Computed properties of Cu3AgBr4 (Pm-3m)

Cu3AgBr4 was derived from AgBr (Fm-3m) by replacing 75% of the Ag by Cu in an ordered pattern.

How was it computed?
The geometry is from r2SCAN (VASP, 500 eV cutoff) under symmetry constraints. Single-point runs followed with the hybrid HSEsol (VASP) and LDA+SOC (GPAW). Values from PBEsol (VASP) follow a separate relaxation.

Computing times, on virtual CPUs of a shared Intel Xeon server
Method | k-points | One run
r2SCAN (VASP) | 6×6×6 | not given
r2SCAN (GPAW) | 6×6×6 | 1.7 min on 4 CPUs
PBEsol (VASP) | 6×6×6 | not given
LDA+SOC (GPAW) | 6×6×6 | 3.6 min on 2 CPUs
r2SCAN+rVV10 (VASP) | 6×6×6 | not given
HSEsol (VASP) | 4×4×4 | not given
One run is the wall time to compute the 8-atom cell from scratch, at fixed geometry with those k-points, plus any analysis of its bands, orbitals and charges, which differs between methods.

A machine-learned potential finds that this structure, once disturbed, distorts and gains at least 138 meV per atom. The formation energy's elemental references include the Br2 molecule. The density of states is a broadened average over interpolated bands, and can be 20% or more from the value at the Fermi level itself.

Where are the atoms?
data_Cu3AgBr4
_symmetry_space_group_name_H-M 'Pm-3m'
_symmetry_Int_Tables_number 221
_cell_length_a 5.487
_cell_length_b 5.487
_cell_length_c 5.487
_cell_angle_alpha 90
_cell_angle_beta 90
_cell_angle_gamma 90
loop_
_atom_site_label
_atom_site_fract_x
_atom_site_fract_y
_atom_site_fract_z
Br1 0 0.5 0.5
Br2 0 0 0
Cu1 0 0 0.5
Ag1 0.5 0.5 0.5

What does the calculation predict?
Property | Method and value
Band gap (eV) | r2SCAN gives 0.55, HSEsol gives 1.60, PBEsol gives 0.02, LDA+SOC gives 0.00
Formation energy (eV/atom) | r2SCAN gives −0.310, PBEsol gives −0.199
Volume per atom (Å³) | r2SCAN gives 20.65, PBEsol gives 19.61
Bulk modulus (GPa) | PBEsol gives 62
Density of states within 0.4 eV of E_F (states/eV per atom) | LDA+SOC gives 0.33
Shear modulus (GPa) | PBEsol gives 13

In r2SCAN the gap is indirect; the valence edge is mainly Cu d and Br p; the conduction edge is mainly Cu s and Br s.

What is known of its stability?
At 0 K, PBEsol finds it unstable, with imaginary vibration at the zone centre (down to 35i cm⁻¹).